Rb2K4Fe2O5 (C2/m)

The starting structure is that of Rb4K2Fe2O5 (C2/m), with the Rb on one of its sites replaced by K.

VASP relaxed the atoms and the lattice in PBE+U, with PBE PAW potentials (O, K_sv, Fe_pv, Rb_sv), a 520 eV cutoff, Gaussian smearing of 0.05 eV, U = 5.3 eV on Fe d and 4×4×3 k-points along the computed cell's own vectors. r2SCAN was run once at that geometry, with no U, from the same starting spins. The spins are collinear and spin–orbit coupling is left out, so no moment has an orbital part. An atom's moment is the part within a sphere round it, so the atoms' moments needn't add up to the cell's. In a test, such moments on V to Ni lay typically 0.2 to 0.4 μB from measured ordered moments. In a test, a search of spin orders like the one below ended with antiparallel spins for three in four known antiferromagnets, and with parallel ones for seven in eight ferromagnets.

Computing times, on virtual CPUs of a shared server
Method | k-points | Work | Runs | Total CPU time
PBE+U (VASP) | 4×4×3 | 1 cell of 13 atoms, relaxed | 8 | 3 h
r2SCAN (VASP) | 4×4×3 | 1 cell of 13 atoms, fixed geometry | 1 | 28 min
A total includes any relaxation, mostly from another method's geometry, and further runs for band edges, spin states, other properties or references, whose cells and meshes can differ.

The PBE+U formation energy is against the pure elements, each relaxed by the same method but with no U on Fe. It includes the fitted corrections of Wang et al. (2021) that the Materials Project uses: −0.687 eV for each O and −2.256 eV for each Fe. In a test on known compounds, such values lay typically 0.05 eV per atom from measured enthalpies, and over 0.18 in one case of ten. It doesn't show whether the crystal is stable against other compounds.

Property | Method and value
Net spin moment of the 13-atom cell | PBE+U gives 0.00 μB, r2SCAN gives 0.00 μB
Formation energy | PBE+U gives −1.494 eV/atom
Volume | PBE+U gives 21.60 Å³ per atom

In PBE+U the state given has antiparallel spins that cancel, and a gap at the computed k-points. Its spins started with sizes of 5 μB on Fe. The crystal was first relaxed from a start with parallel spins, and two other patterns of signs were then tried at that geometry. The lower lay 38 meV per atom of Fe below the first state, so it was relaxed in its turn and is the one given. The first had parallel spins, with a net moment of 8.00 μB for this cell. An order that wasn't tried may lie lower. The relaxation kept the symmetry of the atoms and their starting spins. Any distortions of under 0.02 Å were then averaged out.

The crystal is monoclinic (C2/m). Its 13-atom cell in JSON:
{"lattice_angstrom": [[3.4765, -5.8636, 0.0239], [3.4765, 5.8636, 0.0239], [0.0366, 0.0, 6.888]], "species": ["O", "O", "O", "O", "O", "K", "K", "K", "K", "Fe", "Fe", "Rb", "Rb"], "fractional": [[0.0, 0.0, 0.5], [0.5579, 0.8416, 0.226], [0.4421, 0.1584, 0.774], [0.1584, 0.4421, 0.774], [0.8416, 0.5579, 0.226], [0.7787, 0.2213, 0.0], [0.2213, 0.7787, 0.0], [0.7625, 0.2375, 0.5], [0.2375, 0.7625, 0.5], [0.7985, 0.7985, 0.3094], [0.2015, 0.2015, 0.6906], [0.3362, 0.3362, 0.195], [0.6638, 0.6638, 0.805]]}

Spin moments in μB, in the same order of atoms:
PBE+U: 0.00 0.08 −0.08 −0.08 0.08 0.00 0.00 0.00 0.00 3.65 −3.65 0.00 0.00
r2SCAN: 0.00 0.16 −0.16 −0.16 0.16 0.00 0.00 0.00 0.00 3.48 −3.48 0.00 0.00